Relaxed structures: Pd3Au3Ga2

Films of Pd3Au3Ga2 with (10-10) faces were cut to different thicknesses. Each has the bulk's composition, and bare surfaces. Indices refer to the conventional cell of the ordered crystal (P-62m). The in-plane lattice was held at the bulk's, and all atoms relaxed.

Pd3Au3Ga2 (P-62m), relaxed in PBEsol:
{"group": "P-62m", "cell": {"a": 7.018, "c": 2.899}, "sites": [["Au", "3g", 0, 0.2349, 0.5], ["Ga", "2d", "1/3", "2/3", 0.5], ["Pd", "3f", 0, 0.5985, 0]]}

The (10-10) surface of Pd3Au3Ga2 (P-62m), 6.1 Å film, relaxed in r2SCAN:
8
Lattice="7.0458 0 0 0 2.9426 0 0 0 17.9165" pbc="T T F"
Pd 5.055 0 6.645
Au 2.633 1.471 7.043
Ga 6.981 1.471 7.207
Pd 1.158 0 8.958
Au 4.733 1.471 8.958
Ga 6.981 1.471 10.71
Au 2.633 1.471 10.874
Pd 5.055 0 11.272

The (10-10) surface of Pd3Au3Ga2 (P-62m), 6.1 Å film, relaxed in PBEsol:
8
Lattice="7.0189 0 0 0 2.8995 0 0 0 17.9165" pbc="T T F"
Pd 5.006 0 6.635
Au 2.635 1.45 7.126
Ga 6.963 1.45 7.144
Pd 1.08 0 8.958
Au 4.806 1.45 8.958
Au 2.635 1.45 10.79
Ga 6.963 1.45 10.772
Pd 5.006 0 11.281

The (10-10) surface of Pd3Au3Ga2 (P-62m), 12.2 Å film, relaxed in r2SCAN:
16
Lattice="7.0458 0 0 0 2.9426 0 0 0 24.0276" pbc="T T F"
Pd 5.046 0 6.662
Ga 0.005 1.471 6.896
Au 2.689 1.471 7.397
Pd 0.757 0 8.904
Au 5.131 1.471 9.032
Au 2.662 1.471 10.436
Ga 7.009 1.471 10.928
Pd 4.883 0 11.454
Pd 1.361 0 12.574
Ga 3.487 1.471 13.099
Au 6.185 1.471 13.592
Au 1.608 1.471 14.995
Pd 4.28 0 15.124
Au 6.212 1.471 16.631
Ga 3.528 1.471 17.132
Pd 1.523 0 17.366

The (10-10) surface of Pd3Au3Ga2 (P-62m), 12.2 Å film, relaxed in PBEsol:
16
Lattice="7.0189 0 0 0 2.8995 0 0 0 24.0276" pbc="T T F"
Pd 5.004 0 6.686
Ga 0.012 1.45 6.894
Au 2.685 1.45 7.447
Pd 0.741 0 8.914
Au 5.123 1.45 9.042
Au 2.657 1.45 10.43
Ga 6.987 1.45 10.938
Pd 4.868 0 11.454
Pd 1.358 0 12.574
Ga 3.477 1.45 13.09
Au 6.166 1.45 13.597
Au 1.613 1.45 14.986
Pd 4.251 0 15.114
Au 6.194 1.45 16.581
Ga 3.521 1.45 17.134
Pd 1.494 0 17.341

The (10-10) surface of Pd3Au3Ga2 (P-62m), 18.3 Å film, relaxed in r2SCAN:
24
Lattice="7.0458 0 0 0 2.9426 0 0 0 30.1387" pbc="T T F"
Pd 5.066 0 6.673
Ga 0.026 1.471 6.907
Au 2.701 1.471 7.422
Pd 0.765 0 8.925
Au 5.142 1.471 9.037
Au 2.679 1.471 10.447
Ga 7.027 1.471 10.948
Pd 4.921 0 11.457
Pd 1.367 0 12.609
Ga 3.482 1.471 13.05
Au 6.192 1.471 13.633
Pd 4.191 0 15.069
Au 1.625 1.471 15.069
Au 6.192 1.471 16.505
Ga 3.482 1.471 17.089
Pd 1.367 0 17.53
Pd 4.921 0 18.682
Ga 7.027 1.471 19.191
Au 2.679 1.471 19.691
Au 5.142 1.471 21.102
Pd 0.765 0 21.213
Au 2.701 1.471 22.717
Ga 0.026 1.471 23.231
Pd 5.066 0 23.466

The (10-10) surface of Pd3Au3Ga2 (P-62m), 18.3 Å film, relaxed in PBEsol:
24
Lattice="7.0189 0 0 0 2.8995 0 0 0 30.1387" pbc="T T F"
Pd 5.021 0 6.707
Ga 0.029 1.45 6.92
Au 2.695 1.45 7.477
Pd 0.747 0 8.948
Au 5.132 1.45 9.057
Au 2.668 1.45 10.45
Ga 7.002 1.45 10.972
Pd 4.897 0 11.465
Pd 1.369 0 12.62
Ga 3.474 1.45 13.058
Au 6.175 1.45 13.637
Pd 4.188 0 15.069
Au 1.622 1.45 15.069
Au 6.175 1.45 16.502
Ga 3.474 1.45 17.08
Pd 1.369 0 17.519
Pd 4.897 0 18.674
Ga 7.002 1.45 19.166
Au 2.668 1.45 19.688
Au 5.132 1.45 21.081
Pd 0.747 0 21.191
Au 2.695 1.45 22.662
Ga 0.029 1.45 23.219
Pd 5.021 0 23.431
